Relaxed structures: Sn3S5Se

In Sn3S5Se, one S atom in 20 (site 2 of 5) was replaced by Br or Te. All runs used one cell of 36 atoms, in which the atoms and the lattice relaxed.

Sn3S5Se (P3m1), relaxed in r2SCAN+rVV10 (VASP):
{"group": "P3m1", "cell": {"a": 3.689, "c": 18.06}, "sites": [["S", "1a", 0, 0, 0.2469], ["S", "1a", 0, 0, 0.5895], ["S", "1a", 0, 0, 0.9185], ["S", "1c", "2/3", "1/3", 0.0797], ["S", "1c", "2/3", "1/3", 0.7507], ["Se", "1c", "2/3", "1/3", 0.4173], ["Sn", "1b", "1/3", "2/3", 0.3279], ["Sn", "1b", "1/3", "2/3", 0.6702], ["Sn", "1b", "1/3", "2/3", 0.9992]]}

Br substituting for S (site 2 of 5) in Sn3S5Se (P3m1), 1 in 20, relaxed in PBE+D3(BJ) (VASP):
{"group": "P3m1", "cell": {"a": 7.42, "c": 17.704}, "sites": [["Br", "1a", 0, 0, 0.9061], ["S", "1a", 0, 0, 0.2479], ["S", "1c", "2/3", "1/3", 0.0939], ["S", "1c", "2/3", "1/3", 0.4134], ["S", "1c", "2/3", "1/3", 0.7526], ["S", "3d", 0.0013, 0.5007, 0.248], ["S", "3d", 0.166, 0.3319, 0.0854], ["S", "3d", 0.1664, 0.3328, 0.4138], ["S", "3d", 0.1678, 0.3356, 0.7519], ["S", "3d", 0.5019, 0.0038, 0.9202], ["Se", "1a", 0, 0, 0.5772], ["Se", "3d", 0.5007, 0.0014, 0.5764], ["Sn", "1b", "1/3", "2/3", 0.0006], ["Sn", "1b", "1/3", "2/3", 0.3314], ["Sn", "1b", "1/3", "2/3", 0.6673], ["Sn", "3d", 0.3331, 0.1666, 0.3307], ["Sn", "3d", 0.3337, 0.1668, 0.669], ["Sn", "3d", 0.3468, 0.1734, 0.0079]]}

Te substituting for S (site 2 of 5) in Sn3S5Se (P3m1), 1 in 20, relaxed in PBE+D3(BJ) (VASP):
{"group": "P3m1", "cell": {"a": 7.425, "c": 17.796}, "sites": [["S", "1a", 0, 0, 0.248], ["S", "1c", "2/3", "1/3", 0.0891], ["S", "1c", "2/3", "1/3", 0.4122], ["S", "1c", "2/3", "1/3", 0.7521], ["S", "3d", 0.0004, 0.5002, 0.2481], ["S", "3d", 0.1666, 0.3331, 0.4126], ["S", "3d", 0.1669, 0.3337, 0.0887], ["S", "3d", 0.1688, 0.3375, 0.7507], ["S", "3d", 0.5004, 0.0007, 0.9242], ["Se", "1a", 0, 0, 0.5778], ["Se", "3d", 0.5015, 0.003, 0.5765], ["Sn", "1b", "1/3", "2/3", 0.0056], ["Sn", "1b", "1/3", "2/3", 0.3302], ["Sn", "1b", "1/3", "2/3", 0.6656], ["Sn", "3d", 0.3333, 0.1667, 0.33], ["Sn", "3d", 0.3339, 0.167, 0.669], ["Sn", "3d", 0.3363, 0.1681, 0.0065], ["Te", "1a", 0, 0, 0.9008]]}

Te substituting for S (site 2 of 5) in Sn3S5Se (P3m1), 1 in 20, relaxed in r2SCAN+rVV10 (VASP):
{"group": "P3m1", "cell": {"a": 7.416, "c": 18.265}, "sites": [["S", "1a", 0, 0, 0.2506], ["S", "1c", "2/3", "1/3", 0.0868], ["S", "1c", "2/3", "1/3", 0.4092], ["S", "1c", "2/3", "1/3", 0.7485], ["S", "3d", 0.0001, 0.5001, 0.2506], ["S", "3d", 0.1667, 0.3333, 0.4093], ["S", "3d", 0.1667, 0.3333, 0.0864], ["S", "3d", 0.1682, 0.3363, 0.7474], ["S", "3d", 0.5003, 0.0007, 0.9277], ["Se", "1a", 0, 0, 0.5804], ["Se", "3d", 0.501, 0.0019, 0.5795], ["Sn", "1b", "1/3", "2/3", 0.0065], ["Sn", "1b", "1/3", "2/3", 0.3298], ["Sn", "1b", "1/3", "2/3", 0.6661], ["Sn", "3d", "1/3", "1/6", 0.3297], ["Sn", "3d", 0.3338, 0.1669, 0.6682], ["Sn", "3d", 0.3364, 0.1682, 0.0069], ["Te", "1a", 0, 0, 0.9048]]}
